Crystal record: Ag4Hg5Al (P4/mmm)

This crystal was modelled from Ag4Zn5Al (P4/mmm) by replacing Zn by Hg.

How was it computed?
The geometry is from r2SCAN (VASP, 450 eV cutoff) under symmetry constraints. Values from PBEsol (VASP) and the machine-learned potential MACE-MPA-0 follow a separate relaxation.

Computing times, on virtual CPUs of a shared AMD EPYC server
Method | k-points | One run
r2SCAN (VASP) | 10×10×2 | not given
r2SCAN (GPAW) | 10×10×2 | 6 min on 8 CPUs
PBEsol (VASP) | 10×10×2 | not given
MS-B86bl (VASP) | 10×10×2 | not given
LAK (VASP) | 10×10×2 | not given
HSE06 (VASP) | 10×10×2 | not given
MACE-MPA-0 | n/a | under 1 s on 1 CPU
One run is the wall time to compute the 10-atom cell from scratch, at fixed geometry with those k-points, plus any analysis of its bands, orbitals and charges, which differs between methods. HSE06 (VASP) takes its exact exchange from every second k-point along each axis.

The density of states is a broadened average over interpolated bands, and can be 20% or more from the value at the Fermi level itself.

Where are the atoms?
data_Ag4Hg5Al
_symmetry_space_group_name_H-M 'P4/mmm'
_symmetry_Int_Tables_number 123
_cell_length_a 3.143
_cell_length_b 3.143
_cell_length_c 20.069
_cell_angle_alpha 90
_cell_angle_beta 90
_cell_angle_gamma 90
loop_
_atom_site_label
_atom_site_fract_x
_atom_site_fract_y
_atom_site_fract_z
Al1 0 0 0.5
Hg1 0.5 0.5 0
Hg2 0.5 0.5 0.1995
Hg3 0.5 0.5 0.4013
Ag1 0 0 0.0996
Ag2 0 0 0.2992

What is known of its stability?
At 0 K, MACE-MPA-0 finds a vibration that is very soft or unstable. In r2SCAN it is unstable against its elements.

What does the calculation predict?
Formation energy (eV/atom): r2SCAN gives 0.107, PBEsol gives 0.040, MACE-MPA-0 gives 0.095
Volume per atom (Å³): r2SCAN gives 19.82, PBEsol gives 19.01, MACE-MPA-0 gives 20.44
Density of states at E_F (states/eV per atom): r2SCAN gives 0.28, PBEsol gives 0.29

It has no band gap in r2SCAN. It has none in HSE06 either.